Relaxed structures: SnO2

A uniaxial stress strained SnO2 along [001]. Positive strain is tensile. The atoms and the rest of the lattice relaxed, so that the only stress is the imposed one.

SnO2 (P42/mnm), -2% uniaxial strain along [001], relaxed in PBEsol (VASP):
{"group": "P4_2/mnm", "cell": {"a": 4.809, "c": 3.152}, "sites": [["O", "4f", 0.1945, 0.8055, 0.5], ["Sn", "2a", 0, 0, 0]]}

SnO2 (P42/mnm), +2% uniaxial strain along [001], relaxed in PBEsol (VASP):
{"group": "P4_2/mnm", "cell": {"a": 4.739, "c": 3.281}, "sites": [["O", "4f", 0.1931, 0.8069, 0.5], ["Sn", "2a", 0, 0, 0]]}

SnO2 (P42/mnm), +2% uniaxial strain along [001], other dimensions held, relaxed in PBEsol (VASP):
{"group": "P4_2/mnm", "cell": {"a": 4.773, "c": 3.281}, "sites": [["O", "4f", 0.193, 0.807, 0.5], ["Sn", "2a", 0, 0, 0]]}
